Relaxed structures: Ga8TeSe7

One point defect at a time was put into Ga8TeSe7: Ga vacancy (site 1 of 8); Ga vacancy (site 2 of 8); Se vacancy (site 5 of 7). The perfect cell has 48 atoms. Its lattice was held, and the atoms relaxed.

Ga8TeSe7 (P3m1), relaxed in PBE+D3(BJ) (GPAW):
{"group": "P3m1", "cell": {"a": 3.819, "c": 32.018}, "sites": [["Ga", "1a", 0, 0, 0.0415], ["Ga", "1a", 0, 0, 0.4589], ["Ga", "1a", 0, 0, 0.5355], ["Ga", "1a", 0, 0, 0.9649], ["Ga", "1b", "1/3", "2/3", 0.2112], ["Ga", "1b", "1/3", "2/3", 0.2878], ["Ga", "1c", "2/3", "1/3", 0.7174], ["Ga", "1c", "2/3", "1/3", 0.7937], ["Se", "1a", 0, 0, 0.1749], ["Se", "1a", 0, 0, 0.3242], ["Se", "1a", 0, 0, 0.8302], ["Se", "1b", "1/3", "2/3", 0.4226], ["Se", "1b", "1/3", "2/3", 0.572], ["Se", "1c", "2/3", "1/3", 0.078], ["Se", "1c", "2/3", "1/3", 0.9286], ["Te", "1a", 0, 0, 0.6737]]}

A neutral Ga vacancy (site 1 of 8) in Ga8TeSe7 (P3m1), 48-atom cell, spin-polarized, relaxed in PBE+D3(BJ) (GPAW):
{"group": "P31m", "cell": {"a": 6.616, "c": 32.018}, "sites": [["Ga", "1a", 0, 0, 0.2504], ["Ga", "2b", "1/3", "2/3", 0.2113], ["Ga", "2b", "1/3", "2/3", 0.2895], ["Ga", "3c", 0, 0.3333, 0.7181], ["Ga", "3c", 0, 0.3333, 0.7947], ["Ga", "3c", 0, 0.666, 0.5292], ["Ga", "3c", 0, 0.6663, 0.4523], ["Ga", "3c", 0, 0.6667, 0.0499], ["Ga", "3c", 0, 0.6669, 0.973], ["Se", "1a", 0, 0, 0.4162], ["Se", "1a", 0, 0, 0.5658], ["Se", "2b", "1/3", "2/3", 0.4157], ["Se", "2b", "1/3", "2/3", 0.5662], ["Se", "3c", 0, 0.3335, 0.9362], ["Se", "3c", 0, 0.3337, 0.0864], ["Se", "3c", 0, 0.6667, 0.8312], ["Se", "3c", 0, 0.7035, 0.1879], ["Se", "3c", 0, 0.7038, 0.3129], ["Te", "3c", 0, 0.6667, 0.6736]]}

A neutral Ga vacancy (site 2 of 8) in Ga8TeSe7 (P3m1), 48-atom cell, spin-polarized, relaxed in PBE+D3(BJ) (GPAW):
{"group": "P31m", "cell": {"a": 6.616, "c": 32.018}, "sites": [["Ga", "1a", 0, 0, 0.0405], ["Ga", "1a", 0, 0, 0.4954], ["Ga", "1a", 0, 0, 0.9636], ["Ga", "2b", "1/3", "2/3", 0.0405], ["Ga", "2b", "1/3", "2/3", 0.4589], ["Ga", "2b", "1/3", "2/3", 0.5368], ["Ga", "2b", "1/3", "2/3", 0.9636], ["Ga", "3c", 0, 0.3337, 0.2952], ["Ga", "3c", 0, 0.3341, 0.2183], ["Ga", "3c", 0, 0.666, 0.7848], ["Ga", "3c", 0, 0.6665, 0.7082], ["Se", "1a", 0, 0, 0.1818], ["Se", "1a", 0, 0, 0.3314], ["Se", "1a", 0, 0, 0.8212], ["Se", "2b", "1/3", "2/3", 0.1815], ["Se", "2b", "1/3", "2/3", 0.3319], ["Se", "2b", "1/3", "2/3", 0.8215], ["Se", "3c", 0, 0.2961, 0.5602], ["Se", "3c", 0, 0.2972, 0.4349], ["Se", "3c", 0, 0.6667, 0.9269], ["Se", "3c", 0, 0.6667, 0.0771], ["Te", "1a", 0, 0, 0.6634], ["Te", "2b", "1/3", "2/3", 0.6631]]}

A neutral Se vacancy (site 5 of 7) in Ga8TeSe7 (P3m1), 48-atom cell, relaxed in PBE+D3(BJ) (GPAW):
{"group": "P31m", "cell": {"a": 6.616, "c": 32.018}, "sites": [["Ga", "1a", 0, 0, 0.2126], ["Ga", "1a", 0, 0, 0.2894], ["Ga", "2b", "1/3", "2/3", 0.2123], ["Ga", "2b", "1/3", "2/3", 0.289], ["Ga", "3c", 0, 0.3341, 0.7137], ["Ga", "3c", 0, 0.3341, 0.7901], ["Ga", "3c", 0, 0.6667, 0.0405], ["Ga", "3c", 0, 0.6667, 0.9638], ["Ga", "3c", 0, 0.6833, 0.4632], ["Ga", "3c", 0, 0.717, 0.5409], ["Se", "1a", 0, 0, 0.4209], ["Se", "2b", "1/3", "2/3", 0.4298], ["Se", "2b", "1/3", "2/3", 0.5721], ["Se", "3c", 0, 0.3333, 0.077], ["Se", "3c", 0, 0.3334, 0.9273], ["Se", "3c", 0, 0.6658, 0.3256], ["Se", "3c", 0, 0.6671, 0.176], ["Se", "3c", 0, 0.6672, 0.8267], ["Te", "3c", 0, 0.6683, 0.6699]]}
